Computed properties of In7AlAs6Sb2 (Pm)

The starting structure is that of InAs (F-43m), with 1/4 of the As replaced by Sb and 1/8 of the In replaced by Al in one ordered arrangement.

We optimised the atoms and lattice with plane-wave r2SCAN in VASP, keeping the symmetry. For comparison we relaxed it with PBEsol (VASP) and the machine-learned potential PET-OMat-S.

Computing times, on virtual CPUs of a shared AMD EPYC server
Method | k-points | One run
r2SCAN (VASP) | 4×6×2 | not given
r2SCAN (GPAW) | 4×6×2 | 29 min on 8 CPUs
PBEsol (VASP) | 4×6×2 | not given
r2SCAN+D3(BJ) (GPAW) | 4×6×2 | 10 min on 8 CPUs
PET-OMat-S | n/a | under 1 s on 1 CPU
One run is the wall time to compute the 16-atom cell from scratch, at fixed geometry with those k-points, plus any analysis of its bands, orbitals and charges, which differs between methods.

Monoclinic, Pm (No. 6), with a = 7.569 Å, b = 4.356 Å, c = 14.476 Å, β = 100.2°
Al 1a (0.674, 0, 0.0680)
As 1a (0.742, 0, 0.2424), 1a (0.496, 0, 0.4952), 1a (0.257, 0, 0.7502), 1b (0.515, 1/2, 0.0106), 1b (0.251, 1/2, 0.2543), 1b (0, 1/2, 0.4945)
In 1a (0.436, 0, 0.3112), 1a (0.187, 0, 0.5605), 1a (0.953, 0, 0.8116), 1b (0.204, 1/2, 0.0711), 1b (0.932, 1/2, 0.3064), 1b (0.684, 1/2, 0.5501), 1b (0.432, 1/2, 0.8218)
Sb 1a (0.988, 0, 0.0067), 1b (0.746, 1/2, 0.7452)

Al has 3 As at 2.49 to 2.56 and 1 Sb at 2.68 Å.

Property | r2SCAN | PBEsol | PET-OMat-S
Formation energy (eV/atom) | −0.349 | −0.164 | −0.204
Volume per atom (Å³) | 29.36 | 29.06 | 30.48
Bulk modulus (GPa) | n/a | n/a | 46

It has no band gap in r2SCAN. The tight-binding model GFN1-xTB has no result, as it failed a test of convergence.

At 0 K, PET-OMat-S finds no imaginary vibration in a supercell of 32 atoms.